Tetragonal Cu2FCl from first principles

This crystal was built from Na2FCl (P4/mmm; itself made from NaF by substitution) by replacing Na by Ag, then replacing Ag by Cu.

Method
The geometry is from PBEsol (Quantum ESPRESSO, 50 Ry cutoff) under symmetry constraints. Values from the machine-learned potential PET-MAD-S 1.6 and LDA (GPAW) follow a separate relaxation.

Computing times, on virtual CPUs of a shared server
Method | k-points | One run
PBEsol (Quantum ESPRESSO) | 12×12×9 | not given
LDA (GPAW) | 12×12×9 | 81 s on 2 CPUs
MS2 (GPAW) | 12×12×9 | 1.8 min on 4 CPUs
PET-MAD-S 1.6 | n/a | under 1 s on 1 CPU
One run is the wall time to compute the 4-atom cell from scratch, at fixed geometry with those k-points, plus any analysis of its bands, orbitals and charges, which differs between methods.

A machine-learned potential finds that this structure, once disturbed, distorts and gains at least 139 meV per atom. The density of states is a broadened average over interpolated bands, and can be 20% or more from the value at the Fermi level itself. The orbitals' densities at the program's own Fermi level add up to more than the PBEsol density of states. Two such values in three are over 10% too low, and some by half.

Structure
The crystal is tetragonal (P4/mmm). Its primitive cell in extended XYZ format, in Å:
4
Lattice="3.4566 0 0 0 3.4566 0 0 0 4.4587" pbc="T T T"
F 1.728 1.728 0
Cu 0 0 0
Cu 1.728 1.728 2.229
Cl 0 0 2.229

Properties
Property | PBEsol | PET-MAD-S 1.6 | LDA
Formation energy (eV/atom) | −0.509 | −0.680 | −0.646
Volume per atom (Å³) | 13.32 | 13.90 | 12.80
Density of states at E_F (states/eV per atom) | 0.06 | n/a | 0.04
Highest phonon at Γ (cm⁻¹) | n/a | 315 | n/a

It has no band gap in PBEsol, and the states at the Fermi level are mainly Cu d.

Stability
At 0 K, PBEsol in the program VASP finds it unstable, with imaginary vibration at the zone centre (down to 94i cm⁻¹).